Relaxed structures: TaMo4

In TaMo4, every Mo atom was replaced by Nb or W. Each began in the structure of TaMo4, and the atoms and the lattice relaxed within its symmetry.

TaNb4 (Fmmm), held on the lattice of TaMo4, relaxed in PBE (Quantum ESPRESSO):
{"group": "Fmmm", "cell": {"a": 3.188, "b": 4.54, "c": 22.375}, "sites": [["Nb", "8i", 0, 0, 0.2001], ["Nb", "8i", 0, 0, 0.3994], ["Ta", "4a", 0, 0, 0]]}
